Monoclinic Sb6SeTe8 from first principles

The starting structure is that of Sb2Te3 (R-3m), with 1/9 of the Te replaced by Se in one ordered arrangement.

We optimised the atoms and lattice with plane-wave HSE06+D3 in VASP, keeping the symmetry. For comparison we relaxed it with r2SCAN+D3(BJ) (our DFT code) and the machine-learned potential PET-OMat-S+D3(BJ).

Computing times, on virtual CPUs of a shared AMD EPYC server
Method | k-points | One run
HSE06+D3 (VASP) | 3×2×3 | not given
r2SCAN+D3(BJ) (our DFT code) | 6×3×6 | 2.4 min on 2 CPUs
r2SCAN+rVV10 (VASP) | 6×3×6 | not given
TASK (VASP) | 6×3×6 | not given
HISS (our DFT code) | 4×2×4 | 1.7 min on 4 CPUs
PET-OMat-S+D3(BJ) | n/a | under 1 s on 1 CPU
One run is the wall time to compute the 15-atom cell from scratch, at fixed geometry with those k-points, plus any analysis of its bands, orbitals and charges, which differs between methods. Semilocal runs correct the energies, forces and stresses of HSE06+D3 (VASP) and HISS (our DFT code) for a coarse k-mesh, and a single run's time leaves them out.

Spin-orbit coupling is left out of the properties listed below, though the crystal holds Sb and Te. HSE06+D3 (VASP): In tests on layered crystals, this functional mostly had a layer's own lattice within 1%, but put the layers 2 to 3% too far apart. The HSE06+D3 k-mesh is coarse, which can put its gap about 0.1 eV off.

The crystal is monoclinic (C2/m). Its primitive cell in extended XYZ format, in Å:
15
Lattice="0 4.2253 0 -2.4466 0 10.2094 10.9967 -2.1126 -0.0037" pbc="T T T"
Se 0 0 0
Sb 9.845 0 1.812
Sb -1.295 2.113 8.394
Sb 6.122 2.113 1.94
Sb 6.149 2.113 8.254
Sb 2.401 0 1.951
Sb 2.428 0 8.266
Te 7.344 0 6.553
Te 1.206 2.113 3.652
Te 3.664 2.113 0.007
Te 3.702 2.113 6.591
Te 8.636 2.113 3.524
Te -0.086 0 6.682
Te 4.848 0 3.614
Te 4.886 0 10.199

Band gap (eV): HSE06+D3 gives 0.36, r2SCAN+D3(BJ) gives 0.25
Formation energy (eV/atom): r2SCAN+D3(BJ) gives −0.149, PET-OMat-S+D3(BJ) gives −0.148
Volume per atom (Å³): HSE06+D3 gives 31.62, r2SCAN+D3(BJ) gives 32.16, PET-OMat-S+D3(BJ) gives 31.24
Bulk modulus (GPa): PET-OMat-S+D3(BJ) gives 27

In HSE06+D3 the valence edge is mainly Te p and Sb s; the conduction edge is mainly Sb p and Te s. PBEsol+D3(BJ) in the program VASP disagrees on the band gap, giving 0.00 eV. rVV10 in our DFT code disagrees on the band gap, giving 0.00 eV.

At 0 K, PET-OMat-S+D3(BJ) finds no imaginary vibration in a supercell of 60 atoms.